Relaxed structures: GeSiC2

In GeSiC2, every Si atom was replaced by Sn or Pb. Each began in the structure of GeSiC2, and the atoms and the lattice relaxed within its symmetry.

GeSiC2 (P3m1), unstable to distortion according to a learned potential, relaxed in r2SCAN (VASP):
{"group": "P3m1", "cell": {"a": 3.154, "c": 21.354}, "sites": [["C", "1b", "1/3", "2/3", 0.0166], ["C", "1b", "1/3", "2/3", 0.2598], ["C", "1b", "1/3", "2/3", 0.6102], ["C", "1c", "2/3", "1/3", 0.1334], ["C", "1c", "2/3", "1/3", 0.3759], ["C", "1c", "2/3", "1/3", 0.7352], ["C", "1c", "2/3", "1/3", 0.9178], ["C", "1c", "2/3", "1/3", 0.99], ["Ge", "1b", "1/3", "2/3", 0.7683], ["Ge", "1b", "1/3", "2/3", 0.8839], ["Ge", "1c", "2/3", "1/3", 0.2266], ["Ge", "1c", "2/3", "1/3", 0.6427], ["Si", "1b", "1/3", "2/3", 0.1052], ["Si", "1b", "1/3", "2/3", 0.3477], ["Si", "1b", "1/3", "2/3", 0.5226], ["Si", "1c", "2/3", "1/3", 0.4641]]}

GeSiC2 (P3m1), unstable to distortion according to a learned potential, relaxed in PBEsol (VASP):
{"group": "P3m1", "cell": {"a": 3.13, "c": 21.464}, "sites": [["C", "1b", "1/3", "2/3", 0.0161], ["C", "1b", "1/3", "2/3", 0.2584], ["C", "1b", "1/3", "2/3", 0.6119], ["C", "1c", "2/3", "1/3", 0.1329], ["C", "1c", "2/3", "1/3", 0.3743], ["C", "1c", "2/3", "1/3", 0.7365], ["C", "1c", "2/3", "1/3", 0.9186], ["C", "1c", "2/3", "1/3", 0.9902], ["Ge", "1b", "1/3", "2/3", 0.7696], ["Ge", "1b", "1/3", "2/3", 0.8843], ["Ge", "1c", "2/3", "1/3", 0.2253], ["Ge", "1c", "2/3", "1/3", 0.6446], ["Si", "1b", "1/3", "2/3", 0.1045], ["Si", "1b", "1/3", "2/3", 0.346], ["Si", "1b", "1/3", "2/3", 0.5246], ["Si", "1c", "2/3", "1/3", 0.4622]]}

GeSnC2 (P3m1), unstable to distortion according to a learned potential, relaxed in r2SCAN (VASP):
{"group": "P3m1", "cell": {"a": 3.254, "c": 25.43}, "sites": [["C", "1b", "1/3", "2/3", 0.0018], ["C", "1b", "1/3", "2/3", 0.2248], ["C", "1b", "1/3", "2/3", 0.6631], ["C", "1c", "2/3", "1/3", 0.1224], ["C", "1c", "2/3", "1/3", 0.3466], ["C", "1c", "2/3", "1/3", 0.7673], ["C", "1c", "2/3", "1/3", 0.9188], ["C", "1c", "2/3", "1/3", 0.9789], ["Ge", "1b", "1/3", "2/3", 0.7928], ["Ge", "1b", "1/3", "2/3", 0.8901], ["Ge", "1c", "2/3", "1/3", 0.199], ["Ge", "1c", "2/3", "1/3", 0.6879], ["Sn", "1b", "1/3", "2/3", 0.0872], ["Sn", "1b", "1/3", "2/3", 0.3113], ["Sn", "1b", "1/3", "2/3", 0.5749], ["Sn", "1c", "2/3", "1/3", 0.4329]]}

GeSnC2 (P3m1), unstable to distortion according to a learned potential, relaxed in PBEsol (VASP):
{"group": "P3m1", "cell": {"a": 3.237, "c": 25.149}, "sites": [["C", "1b", "1/3", "2/3", 0.0014], ["C", "1b", "1/3", "2/3", 0.227], ["C", "1b", "1/3", "2/3", 0.6599], ["C", "1c", "2/3", "1/3", 0.1236], ["C", "1c", "2/3", "1/3", 0.3503], ["C", "1c", "2/3", "1/3", 0.7651], ["C", "1c", "2/3", "1/3", 0.9183], ["C", "1c", "2/3", "1/3", 0.9789], ["Ge", "1b", "1/3", "2/3", 0.7907], ["Ge", "1b", "1/3", "2/3", 0.889], ["Ge", "1c", "2/3", "1/3", 0.2009], ["Ge", "1c", "2/3", "1/3", 0.6849], ["Sn", "1b", "1/3", "2/3", 0.0875], ["Sn", "1b", "1/3", "2/3", 0.3141], ["Sn", "1b", "1/3", "2/3", 0.5709], ["Sn", "1c", "2/3", "1/3", 0.4374]]}

GePbC2 (P3m1), unstable to distortion according to a learned potential, relaxed in r2SCAN (VASP):
{"group": "P3m1", "cell": {"a": 3.297, "c": 26.194}, "sites": [["C", "1b", "1/3", "2/3", 0.2204], ["C", "1b", "1/3", "2/3", 0.6698], ["C", "1b", "1/3", "2/3", 0.9967], ["C", "1c", "2/3", "1/3", 0.1224], ["C", "1c", "2/3", "1/3", 0.349], ["C", "1c", "2/3", "1/3", 0.7703], ["C", "1c", "2/3", "1/3", 0.9167], ["C", "1c", "2/3", "1/3", 0.9748], ["Ge", "1b", "1/3", "2/3", 0.794], ["Ge", "1b", "1/3", "2/3", 0.8887], ["Ge", "1c", "2/3", "1/3", 0.1966], ["Ge", "1c", "2/3", "1/3", 0.6925], ["Pb", "1b", "1/3", "2/3", 0.0829], ["Pb", "1b", "1/3", "2/3", 0.309], ["Pb", "1b", "1/3", "2/3", 0.5794], ["Pb", "1c", "2/3", "1/3", 0.4369]]}

GePbC2 (P3m1), unstable to distortion according to a learned potential, relaxed in PBEsol (VASP):
{"group": "P3m1", "cell": {"a": 3.278, "c": 25.974}, "sites": [["C", "1b", "1/3", "2/3", 0.2217], ["C", "1b", "1/3", "2/3", 0.6678], ["C", "1b", "1/3", "2/3", 0.9963], ["C", "1c", "2/3", "1/3", 0.1231], ["C", "1c", "2/3", "1/3", 0.3514], ["C", "1c", "2/3", "1/3", 0.7689], ["C", "1c", "2/3", "1/3", 0.9165], ["C", "1c", "2/3", "1/3", 0.975], ["Ge", "1b", "1/3", "2/3", 0.7928], ["Ge", "1b", "1/3", "2/3", 0.8882], ["Ge", "1c", "2/3", "1/3", 0.1977], ["Ge", "1c", "2/3", "1/3", 0.6906], ["Pb", "1b", "1/3", "2/3", 0.0828], ["Pb", "1b", "1/3", "2/3", 0.3105], ["Pb", "1b", "1/3", "2/3", 0.577], ["Pb", "1c", "2/3", "1/3", 0.4397]]}
